Relaxed structures: Au3Ag7In2

One point defect at a time was put into Au3Ag7In2: Ag vacancy (site 5 of 7); Au interstitial. The perfect cell has 48 atoms. Its lattice was held, and the atoms relaxed.

Au3Ag7In2 (P3m1), relaxed in r2SCAN:
{"group": "P3m1", "cell": {"a": 3.003, "c": 28.205}, "sites": [["Ag", "1a", 0, 0, 0.1681], ["Ag", "1a", 0, 0, 0.3317], ["Ag", "1a", 0, 0, 0.6684], ["Ag", "1b", "1/3", "2/3", 0.5872], ["Ag", "1b", "1/3", "2/3", 0.9131], ["Ag", "1c", "2/3", "1/3", 0.0873], ["Ag", "1c", "2/3", "1/3", 0.7499], ["Au", "1a", 0, 0, 0.8317], ["Au", "1b", "1/3", "2/3", 0.2502], ["Au", "1c", "2/3", "1/3", 0.4132], ["In", "1a", 0, 0, 0.4994], ["In", "1a", 0, 0, 0.9999]]}

Au3Ag7In2 (P3m1), relaxed in PBEsol:
{"group": "P3m1", "cell": {"a": 2.962, "c": 27.951}, "sites": [["Ag", "1a", 0, 0, 0.1678], ["Ag", "1a", 0, 0, 0.3315], ["Ag", "1a", 0, 0, 0.6685], ["Ag", "1b", "1/3", "2/3", 0.5872], ["Ag", "1b", "1/3", "2/3", 0.9134], ["Ag", "1c", "2/3", "1/3", 0.0869], ["Ag", "1c", "2/3", "1/3", 0.7499], ["Au", "1a", 0, 0, 0.8317], ["Au", "1b", "1/3", "2/3", 0.2499], ["Au", "1c", "2/3", "1/3", 0.4132], ["In", "1a", 0, 0, 0.5], ["In", "1a", 0, 0, 0]]}

A neutral Ag vacancy (site 5 of 7) in Au3Ag7In2 (P3m1), 48-atom cell, relaxed in r2SCAN:
{"group": "P3m1", "cell": {"a": 6.006, "c": 28.205}, "sites": [["Ag", "1a", 0, 0, 0.3324], ["Ag", "1a", 0, 0, 0.8306], ["Ag", "1b", "1/3", "2/3", 0.2502], ["Ag", "1b", "1/3", "2/3", 0.9112], ["Ag", "1c", "2/3", "1/3", 0.0866], ["Ag", "1c", "2/3", "1/3", 0.4132], ["Ag", "3d", 0.0006, 0.5003, 0.3321], ["Ag", "3d", 0.0008, 0.5004, 0.6685], ["Ag", "3d", 0.1666, 0.3332, 0.0866], ["Ag", "3d", 0.1669, 0.3339, 0.4138], ["Ag", "3d", 0.3327, 0.1664, 0.9115], ["Ag", "3d", 0.3332, 0.1666, 0.2504], ["Ag", "3d", 0.5001, 0.0001, 0.8304], ["Au", "1a", 0, 0, 0.1683], ["Au", "1b", "1/3", "2/3", 0.5879], ["Au", "1c", "2/3", "1/3", 0.7486], ["Au", "3d", 0.1633, 0.3265, 0.748], ["Au", "3d", 0.327, 0.1635, 0.5893], ["Au", "3d", 0.5001, 0.0002, 0.1683], ["In", "1a", 0, 0, 0.5023], ["In", "1a", 0, 0, 0.9994], ["In", "3d", 0, 0.5, 0.9992], ["In", "3d", 0.5003, 0.0005, 0.502]]}

A neutral Ag vacancy (site 5 of 7) in Au3Ag7In2 (P3m1), 48-atom cell, relaxed in PBEsol:
{"group": "P3m1", "cell": {"a": 5.925, "c": 27.951}, "sites": [["Ag", "1a", 0, 0, 0.3321], ["Ag", "1a", 0, 0, 0.831], ["Ag", "1b", "1/3", "2/3", 0.2502], ["Ag", "1b", "1/3", "2/3", 0.9118], ["Ag", "1c", "2/3", "1/3", 0.0863], ["Ag", "1c", "2/3", "1/3", 0.413], ["Ag", "3d", 0.0005, 0.5003, 0.332], ["Ag", "3d", 0.0007, 0.5003, 0.6687], ["Ag", "3d", 0.1667, 0.3333, 0.0864], ["Ag", "3d", 0.1668, 0.3335, 0.4136], ["Ag", "3d", 0.3329, 0.1664, 0.9121], ["Ag", "3d", 0.3332, 0.1666, 0.2503], ["Ag", "3d", 0.5001, 0.0002, 0.8309], ["Au", "1a", 0, 0, 0.1682], ["Au", "1b", "1/3", "2/3", 0.5878], ["Au", "1c", "2/3", "1/3", 0.749], ["Au", "3d", 0.1639, 0.3279, 0.7485], ["Au", "3d", 0.3281, 0.164, 0.5891], ["Au", "3d", 0.5001, 0.0001, 0.1683], ["In", "1a", 0, 0, 0.5017], ["In", "1a", 0, 0, 0.9994], ["In", "3d", 0, 0.5, 0.9993], ["In", "3d", 0.5003, 0.0005, 0.5012]]}

A neutral Au interstitial in Au3Ag7In2 (P3m1), 48-atom cell, relaxed in r2SCAN (doubtful: the cell, or its vacuum, may be too small for this result):
49
Lattice="6.0061 0 0 -3.0031 5.2014 0 0 0 28.2054" pbc="T T T"
In 1.58 2.489 0.008
In -2.926 5.085 0.012
In 0.08 5.085 0.007
Ag 0.075 1.637 2.318
Ag 3.082 1.642 2.303
Ag -1.425 4.233 2.298
Ag 1.569 4.241 2.317
Au -1.431 2.526 4.523
Au 1.583 2.518 4.526
Au -2.922 5.101 4.524
Au 0.049 5.131 4.52
Ag 4.577 0.783 6.7
Ag 0.084 3.413 6.719
Ag 1.538 0.813 6.768
Ag 3.067 3.389 6.772
Ag -1.369 2.493 8.865
Ag 0.08 5.176 8.888
Ag 1.53 2.573 8.976
Ag 3.013 5.148 8.967
Ag 3.167 1.75 11.047
Ag -1.385 4.194 10.966
Ag 0.034 1.697 11.249
Ag 1.425 4.361 11.219
Au 1.81 0.649 13.072
In 3.133 3.599 13.202
In 0.281 3.69 13.989
In -0.011 0.872 14.993
In 3.228 1.59 15.12
Au 0.125 3.204 16.816
Au 3.147 3.451 17.037
Au 1.663 0.611 17.144
Au 4.529 0.51 17.23
Ag -1.389 2.442 19.22
Ag 1.603 2.472 19.216
Ag 0.065 4.918 19.353
Ag -2.882 5.049 19.354
Au 3.092 1.567 21.448
Au 0.104 1.622 21.475
Au -1.433 4.139 21.525
Au 1.616 4.163 21.515
Ag 1.605 2.442 23.711
Ag 4.581 2.428 23.713
Ag -2.913 5.08 23.709
Ag 0.087 5.058 23.698
Ag 1.59 0.732 25.906
Ag 4.585 0.722 25.904
Ag 0.087 3.33 25.887
Ag 3.088 3.341 25.896
In -1.419 2.482 28.2

A neutral Au interstitial in Au3Ag7In2 (P3m1), 48-atom cell, relaxed in PBEsol (doubtful: the cell, or its vacuum, may be too small for this result):
49
Lattice="5.9249 0 0 -2.9625 5.1311 0 0 0 27.9506" pbc="T T T"
In -1.402 2.474 -0.002
In 1.557 2.478 0.008
In -2.887 5.041 0.013
In 0.078 5.04 0.002
Ag 0.068 1.625 2.286
Ag 3.034 1.624 2.268
Ag -1.412 4.186 2.266
Ag 1.545 4.191 2.283
Au -1.426 2.49 4.47
Au 1.559 2.481 4.472
Au -2.891 5.035 4.472
Au 0.043 5.056 4.469
Ag 4.505 0.766 6.625
Ag 0.071 3.34 6.634
Ag 1.508 0.788 6.69
Ag 3.014 3.342 6.702
Ag -1.364 2.444 8.771
Ag 0.073 5.051 8.764
Ag 1.491 2.511 8.877
Ag 2.956 5.075 8.88
Ag -1.374 4.138 10.838
Ag 3.098 1.621 10.874
Ag 1.397 4.256 11.107
Ag 0.016 1.651 11.175
In 3.122 3.341 12.944
Au 1.814 0.594 12.976
In 0.236 3.388 13.898
In -0.036 0.314 14.845
In 3.277 1.506 14.972
Au 0.107 3.266 16.718
Au 3.067 3.402 16.879
Au 1.628 0.711 16.984
Au 4.557 0.691 17.136
Ag -1.372 2.518 19.111
Ag 1.569 2.497 19.075
Ag -2.817 5.017 19.195
Ag 0.087 4.951 19.168
Au 0.101 1.637 21.308
Au 3.052 1.611 21.281
Au 1.593 4.167 21.332
Au -1.381 4.167 21.356
Ag -1.399 2.454 23.512
Ag 1.582 2.462 23.511
Ag -2.87 5.05 23.514
Ag 0.101 5.046 23.51
Ag 1.568 0.762 25.684
Ag 4.532 0.758 25.686
Ag 0.087 3.326 25.669
Ag 3.048 3.332 25.679
